Li3CaMnAs3 (R-3)

Li3CaMnAs3 was modelled from Li3CaMnN3 (R-3) by replacing N by As.

VASP relaxed the cell in PBE, with PBE PAW potentials (Li_sv, Ca_sv, Mn_pv, As), a 520 eV cutoff, Gaussian smearing of 0.02 eV. That geometry also served for the hybrid HSE06 (VASP).

Computing times, on virtual CPUs of a shared server
Method | k-points | One run
PBE (VASP) | 6×6×6 | 4.4 min on 12 CPUs
r2SCAN (VASP) | 6×6×6 | 17 min on 16 CPUs
HSE06 (VASP) | 3×3×3 | 48 min on 16 CPUs
One run is the wall time to compute the 16-atom cell from scratch, at fixed geometry with those k-points, plus any analysis of its bands, orbitals and charges, which differs between methods.

The HSE06 k-mesh misses a band edge, which was reached by a step of 0.15 eV along the PBE bands. The formation energy's elemental references include antiferromagnetic fcc Mn. Bulk Li3CaMnAs3 was computed with one antiparallel order, which can lower its symmetry. At its relaxed geometry under PBE, the parallel order ends about 235 meV per magnetic atom higher, and no other order was tried.

Band gap (eV): PBE gives 0.34, HSE06 gives 0.24
Formation energy (eV/atom): PBE gives −0.593
Volume per atom (Å³): PBE gives 20.08

In PBE the gap is indirect; the valence edge is mainly As p; the conduction edge is mainly Mn d and As p.

At 0 K, the machine-learned potential PET-OMat-S finds no imaginary vibration at the zone centre.

The crystal is trigonal (R-3). Its primitive cell in POSCAR format:
Li3CaMnAs3
1.0
3.5396 2.0436 7.4018
-3.5396 2.0436 7.4018
0 -4.0871 7.4018
Li As Ca Mn
6 6 2 2
Direct
0.4905 0.7821 0.1148
0.1148 0.4905 0.7821
0.2179 0.8852 0.5095
0.5095 0.2179 0.8852
0.8852 0.5095 0.2179
0.7821 0.1148 0.4905
0.7666 0.3891 0.0927
0.3891 0.0927 0.7666
0.2334 0.6109 0.9073
0.9073 0.2334 0.6109
0.6109 0.9073 0.2334
0.0927 0.7666 0.3891
0.6681 0.6681 0.6681
0.3319 0.3319 0.3319
0.0516 0.0516 0.0516
0.9484 0.9484 0.9484